Triclinic GeAsF5 from first principles

GeAsF5 was modelled from GeSbF5 (P1) by replacing Sb by As.

Method
Structure relaxed by r2SCAN+rVV10 in the program VASP. Also run on that structure: G0W0@PBEsol (VASP).

Computing times, on virtual CPUs of a shared Intel Xeon server
Method | k-points | One run
r2SCAN+rVV10 (VASP) | 5×4×5 | 4 min on 16 CPUs
SCAN (VASP) | 5×4×5 | 9.3 min on 4 CPUs
LC-ωPBE (VASP) | 3×3×3 | 7.6 min on 16 CPUs
HSE06 (VASP) | 3×3×3 | 8 min on 16 CPUs
G0W0@PBEsol (VASP) | 3×2×3 | 15 min on 16 CPUs
evGW@r2SCAN (VASP) | 3×2×2 | 15 min on 16 CPUs
G0W0+BSE (VASP) | 4×3×4 | 13 min on 16 CPUs
One run is the wall time to compute the 14-atom cell from scratch, at fixed geometry with those k-points, plus any analysis of its bands, orbitals and charges, which differs between methods. The time of a method with +BSE in its name includes its semilocal bands and screening, but not the run whose gap it borrows.

An atom moved by 1.2 Å as the cell relaxed, so its bonds may not be those that it was built with. The cell's proportions changed by 53% as it relaxed. The G0W0@PBEsol k-mesh misses a band edge, which was reached by a step of 0.25 eV along the r2SCAN+rVV10 bands.

Structure
The crystal is triclinic, P1 (No. 1), with a = 4.784 Å, b = 6.550 Å, c = 7.261 Å, α = 76.8°, β = 85.6°, γ = 72.2°. Its sites are F (0.715, 0.079, 0.773), (0.777, 0.258, 0.356), (0.056, 0.736, 0.562), (0.811, 0.893, 0.128), (0.253, 0.329, 0.547), (0.305, 0.276, 0.195), (0.794, 0.523, 0.022), (0.431, 0.670, 0.259), (0.597, 0.547, 0.645), (0.235, 0.762, 0.870); Ge (0.007, 0.046, 0.931), (0.478, 0.102, 0.416); As (0.256, 0.525, 0.738), (0.812, 0.558, 0.252).

Properties
Property | r2SCAN+rVV10 | G0W0@PBEsol
Band gap (eV) | 4.35 | 6.46
Formation energy (eV/atom) | −2.215 | n/a
Volume per atom (Å³) | 15.06 | n/a
Harmonic-mean electron mass (m_e) | 1.351 | n/a

In r2SCAN+rVV10 the gap is direct; the valence edge is mainly F p and Ge s; the conduction edge is mainly As p and Ge p. evGW@r2SCAN tends to overestimate gaps. The self-consistent evGW@r2SCAN in the program VASP gives a band gap of 7.60 eV. LC-ωPBE typically makes a semiconductor's gap 4.5 eV too wide. The hybrid LC-ωPBE in the program VASP disagrees on the band gap, giving 10.60 eV. Local-orbital LDA in the program SIESTA disagrees on the volume per atom, giving 12.87 Å³. Excitons were added by the Bethe-Salpeter equation (G0W0+BSE, in VASP), on PBEsol bands moved rigidly to the gap of G0W0@PBEsol. In tests, such excitons' binding energies lay up to 35% above those of published calculations. The ions are held still. In a polar crystal their screening weakens the real binding, at times severalfold if it is well under 1 eV. The equation's k-mesh and limited bands can put its refractive index 5% off, or 10% near the absorption edge. Too narrow a borrowed gap puts the excitons too low by as much, and an index too high. In G0W0+BSE, the lowest direct exciton's binding energy is 1.06 eV, the lowest bright exciton's energy is 5.41 eV and the mean refractive index at 589 nm is 1.77. The binding energy counts from the smallest direct gap, and that exciton is bright.